Relaxed structures: TlCuBiCl6

Films of TlCuBiCl6 with (100) faces were cut to different thicknesses. Each has the bulk's composition, and bare surfaces. Indices refer to the conventional cell of the ordered crystal (C2). The in-plane lattice was held at the bulk's, and all atoms relaxed.

TlCuBiCl6 (C2), spin-polarized, relaxed in PBEsol:
{"group": "C2", "cell": {"a": 6.924, "b": 11.308, "c": 6.796, "beta": 94.46}, "sites": [["Bi", "2b", 0, 0.6709, 0.5], ["Cl", "4c", 0.1301, 0.4692, 0.7096], ["Cl", "4c", 0.165, 0.1862, 0.6876], ["Cl", "4c", 0.1864, 0.8137, 0.7513], ["Cu", "2b", 0, 0.3279, 0.5], ["Tl", "2a", 0, 0.9992, 0]]}

The (100) surface of TlCuBiCl6 (C2), 3.5 Å film, spin-polarized, relaxed in HSE06:
9
Lattice="7.1136 0 0 0 11.5029 0 0 0 15.5741" pbc="T T F"
Cl 3.151 11.196 6.246
Cl 5.675 3.251 6.875
Cl 2.415 8.079 6.922
Bi 3.84 1.747 7.787
Tl 0.283 6.203 7.787
Cu 3.84 9.531 7.787
Cl 2.004 3.251 8.699
Cl 5.264 8.079 8.652
Cl 4.528 11.196 9.328

The (100) surface of TlCuBiCl6 (C2), 3.5 Å film, spin-polarized, relaxed in PBEsol:
9
Lattice="6.7957 0 0 0 11.3077 0 0 0 15.5741" pbc="T T F"
Cl 2.875 10.991 6.335
Cl 5.467 3.269 6.798
Cl 2.321 7.891 6.881
Bi 3.668 1.758 7.787
Tl 0.27 6.044 7.787
Cu 3.668 9.368 7.787
Cl 5.015 7.891 8.693
Cl 1.869 3.269 8.776
Cl 4.461 10.991 9.24

The (100) surface of TlCuBiCl6 (C2), 3.5 Å film, spin-polarized, relaxed in r2SCAN:
9
Lattice="6.917 0 0 0 11.3891 0 0 0 15.5741" pbc="T T F"
Cl 2.936 11.098 6.313
Cl 5.547 3.262 6.761
Cl 2.348 7.968 6.9
Bi 3.733 1.771 7.787
Tl 0.275 6.053 7.787
Cu 3.733 9.435 7.787
Cl 5.119 7.968 8.674
Cl 1.92 3.262 8.813
Cl 4.531 11.098 9.261

The (100) surface of TlCuBiCl6 (C2), 10.4 Å film, spin-polarized, relaxed in HSE06:
27
Lattice="7.1136 0 0 0 11.5029 0 0 0 22.4773" pbc="T T F"
Cl 5.086 8.149 6.384
Cl 5.614 3.643 6.736
Cl 5.618 11.262 7.202
Tl 7.008 6.363 7.705
Bi 4.054 1.935 7.808
Cu 4.195 9.557 7.851
Cl 2.892 7.828 8.822
Cl 2.744 11.088 8.772
Cl 2.414 3.529 9.048
Cl 5.319 2.034 10.043
Cl 5.998 8.986 10.032
Cl 5.536 5.304 10.396
Cu 4.122 3.71 11.239
Bi 4.122 7.544 11.239
Tl 0.566 11.235 11.239
Cl 2.709 5.304 12.081
Cl 2.926 2.034 12.434
Cl 2.247 8.986 12.446
Cl 5.831 3.529 13.429
Cl 5.353 7.828 13.656
Cl 5.5 11.088 13.705
Cu 4.05 9.557 14.626
Bi 4.19 1.935 14.67
Tl 1.237 6.363 14.773
Cl 2.627 11.262 15.275
Cl 2.63 3.643 15.741
Cl 3.159 8.149 16.093

The (100) surface of TlCuBiCl6 (C2), 10.4 Å film, spin-polarized, relaxed in PBEsol:
27
Lattice="6.7957 0 0 0 11.3077 0 0 0 22.4773" pbc="T T F"
Cl 4.996 8.035 6.427
Cl 5.385 3.641 6.806
Cl 5.479 11.08 7.273
Bi 3.862 1.894 7.877
Tl 6.736 6.243 7.869
Cu 4.121 9.374 7.947
Cl 2.795 7.639 8.774
Cl 2.722 10.847 8.975
Cl 2.23 3.471 9.15
Cl 5.899 8.781 9.965
Cl 5.17 2.03 10.087
Cl 5.336 5.257 10.421
Cu 3.938 3.653 11.239
Bi 3.938 7.457 11.239
Tl 0.54 11.067 11.239
Cl 2.54 5.257 12.056
Cl 2.707 2.03 12.39
Cl 1.977 8.781 12.512
Cl 5.647 3.471 13.327
Cl 5.155 10.847 13.503
Cl 5.081 7.639 13.703
Cu 3.755 9.374 14.53
Bi 4.015 1.894 14.6
Tl 1.14 6.243 14.609
Cl 2.398 11.08 15.204
Cl 2.491 3.641 15.672
Cl 2.881 8.035 16.05

The (100) surface of TlCuBiCl6 (C2), 10.4 Å film, spin-polarized, relaxed in r2SCAN:
27
Lattice="6.917 0 0 0 11.3891 0 0 0 22.4773" pbc="T T F"
Cl 5.108 8.127 6.362
Cl 5.41 3.665 6.797
Cl 5.613 11.195 7.296
Bi 3.914 1.895 7.85
Tl 6.902 6.307 7.813
Cu 4.238 9.439 7.917
Cl 2.909 7.652 8.743
Cl 2.823 10.889 8.999
Cl 2.252 3.468 9.107
Cl 6.012 8.826 9.985
Cl 5.226 2.059 10.066
Cl 5.431 5.303 10.443
Cu 4.008 3.697 11.239
Bi 4.008 7.515 11.239
Tl 0.55 11.185 11.239
Cl 2.585 5.303 12.034
Cl 2.791 2.059 12.412
Cl 2.005 8.826 12.492
Cl 5.765 3.468 13.37
Cl 5.194 10.889 13.478
Cl 5.108 7.652 13.734
Bi 4.103 1.895 14.628
Cu 3.779 9.439 14.561
Tl 1.115 6.307 14.664
Cl 2.404 11.195 15.181
Cl 2.607 3.665 15.681
Cl 2.909 8.127 16.116

The (100) surface of TlCuBiCl6 (C2), 13.8 Å film, spin-polarized, relaxed in HSE06:
36
Lattice="7.1136 0 0 0 11.5029 0 0 0 25.9289" pbc="T T F"
Cl 5.64 3.552 6.425
Cl 4.946 7.987 6.609
Cl 5.481 11.185 7.029
Bi 4.032 1.931 7.581
Tl 7.01 6.118 7.647
Cu 4.076 9.56 7.908
Cl 2.616 11.189 8.621
Cl 2.429 3.645 8.783
Cl 2.703 7.954 9.043
Cl 5.316 2.111 9.771
Cl 5.734 9.296 10.154
Cl 5.441 5.372 10.286
Cu 3.953 3.763 10.948
Tl 0.689 11.398 11.199
Bi 4.056 7.656 11.322
Cl 2.626 5.323 11.995
Cl 3.015 2.073 12.177
Cl 2.392 9.202 12.562
Cl 6.136 3.451 13.367
Cl 5.513 7.825 13.752
Cl 5.901 11.075 13.934
Bi 4.472 1.905 14.607
Tl 0.725 5.647 14.73
Cu 4.575 9.515 14.981
Cl 3.087 11.123 15.643
Cl 2.794 3.545 15.775
Cl 3.211 7.863 16.158
Cl 5.825 2.202 16.886
Cl 6.099 9.396 17.146
Cl 5.912 5.437 17.308
Cu 4.451 3.808 18.021
Tl 1.518 0.367 18.282
Bi 4.495 7.682 18.348
Cl 3.047 5.434 18.9
Cl 3.582 2.236 19.32
Cl 2.888 9.303 19.504

The (100) surface of TlCuBiCl6 (C2), 13.8 Å film, spin-polarized, relaxed in PBEsol:
36
Lattice="6.7957 0 0 0 11.3077 0 0 0 25.9289" pbc="T T F"
Cl 5.431 3.528 6.539
Cl 4.828 7.869 6.71
Cl 5.255 11.011 7.117
Bi 3.794 1.909 7.678
Tl 6.744 5.974 7.821
Cu 3.905 9.39 8.013
Cl 2.45 10.991 8.744
Cl 2.217 3.602 8.961
Cl 2.525 7.79 9.003
Cl 5.109 2.075 9.866
Cl 5.53 9.161 10.145
Cl 5.25 5.288 10.363
Cu 3.775 3.674 10.998
Bi 3.847 7.529 11.339
Tl 0.62 11.24 11.258
Cl 2.49 5.209 12.089
Cl 2.842 2.006 12.24
Cl 2.156 9.047 12.607
Cl 5.991 3.393 13.322
Cl 5.304 7.659 13.689
Cl 5.656 10.863 13.84
Bi 4.3 1.875 14.59
Tl 0.731 5.586 14.671
Cu 4.371 9.328 14.931
Cl 2.896 10.942 15.566
Cl 2.617 3.507 15.783
Cl 3.038 7.728 16.063
Cl 5.621 2.136 16.926
Cl 5.93 9.255 16.968
Cl 5.697 5.337 17.185
Cu 4.241 3.736 17.916
Tl 1.402 0.32 18.108
Bi 4.353 7.562 18.251
Cl 2.892 5.357 18.812
Cl 3.319 2.215 19.219
Cl 2.716 9.182 19.39

The (100) surface of TlCuBiCl6 (C2), 13.8 Å film, spin-polarized, relaxed in r2SCAN:
36
Lattice="6.917 0 0 0 11.3891 0 0 0 25.9289" pbc="T T F"
Cl 5.501 3.567 6.491
Cl 4.815 7.909 6.631
Cl 5.366 11.087 7.085
Bi 3.877 1.926 7.611
Tl 6.883 6.086 7.729
Cu 3.969 9.458 7.963
Cl 2.543 11.08 8.743
Cl 2.284 3.612 8.881
Cl 2.571 7.852 9.036
Cl 5.21 2.091 9.796
Cl 5.662 9.151 10.12
Cl 5.336 5.329 10.307
Cu 3.879 3.697 10.982
Tl 0.607 11.347 11.226
Bi 3.93 7.577 11.338
Cl 2.55 5.233 12.056
Cl 2.919 1.999 12.187
Cl 2.262 9.134 12.606
Cl 6.03 3.439 13.322
Cl 5.372 7.693 13.741
Cl 5.742 10.928 13.873
Bi 4.362 1.883 14.591
Tl 0.768 5.653 14.703
Cu 4.413 9.392 14.947
Cl 2.955 11.023 15.622
Cl 2.63 3.456 15.808
Cl 3.082 7.786 16.133
Cl 5.721 2.158 16.892
Cl 6.008 9.306 17.048
Cl 5.749 5.385 17.186
Cu 4.323 3.763 17.965
Tl 1.409 0.392 18.2
Bi 4.415 7.62 18.318
Cl 2.926 5.392 18.844
Cl 3.477 2.214 19.298
Cl 2.791 9.262 19.437
